Crystal record: Zr3TiRh4 (P4/mmm)

The starting structure is a calculated one from the Alexandria database (agm005981204).

How was it computed?
Structure relaxed by r2SCAN in our DFT code. Also run on that structure: the hybrid HSE06 (our DFT code). Relaxed separately: PBEsol (our DFT code) and the machine-learned potential PET-OMAD-S.

Computing times, on virtual CPUs of a shared AMD EPYC server
Method | k-points | One run
r2SCAN (our DFT code) | 12×12×3 | 56 s on 1 CPU
r2SCAN (VASP) | 12×12×3 | not given
PBEsol (our DFT code) | 12×12×3 | 39 s on 1 CPU
r2SCAN+SOC (our DFT code) | 12×12×3 | 70 s on 2 CPUs
TM (VASP) | 12×12×3 | not given
HSE06 (our DFT code) | 11×11×3 | 32 s on 8 CPUs
PET-OMAD-S | n/a | under 1 s on 1 CPU
One run is the wall time to compute the 8-atom cell from scratch, at fixed geometry with those k-points, plus any analysis of its bands, orbitals and charges, which differs between methods.

HSE06 tends to make a metal's bands too wide and its moments too large, so a GGA is often nearer to measurement. The density of states is a broadened average over interpolated bands, and can be 20% or more from the value at the Fermi level itself.

Where are the atoms?
The crystal is tetragonal (P4/mmm). Its primitive cell in POSCAR format:
Zr3TiRh4
1.0
3.1408 0 0
0 3.1408 0
0 0 13.6827
Ti Zr Rh
1 3 4
Direct
0 0 0.5
0 0 0
0 0 0.2576
0 0 0.7424
0.5 0.5 0.1276
0.5 0.5 0.8724
0.5 0.5 0.3922
0.5 0.5 0.6078

What is known of its stability?
At 0 K, PBEsol finds no imaginary vibration at the zone centre.

What does the calculation predict?
Property | Method and value
Formation energy (eV/atom) | r2SCAN gives −0.791, PBEsol gives −0.740, PET-OMAD-S gives −0.750
Volume per atom (Å³) | r2SCAN gives 16.87, PBEsol gives 16.46, PET-OMAD-S gives 16.41
Bulk modulus (GPa) | PBEsol gives 184, PET-OMAD-S gives 170
Density of states at E_F (states/eV per atom) | r2SCAN gives 1.03, HSE06 gives 0.84, PBEsol gives 1.09
Shear modulus (GPa) | PBEsol gives 26, PET-OMAD-S gives 36
Debye temperature from elasticity (K) | PBEsol gives 224, PET-OMAD-S gives 261
Highest phonon at Γ (cm⁻¹) | PBEsol gives 246, PET-OMAD-S gives 249

It has no band gap in r2SCAN, and the states at the Fermi level are mainly Zr d and Rh d. It has none in HSE06 either.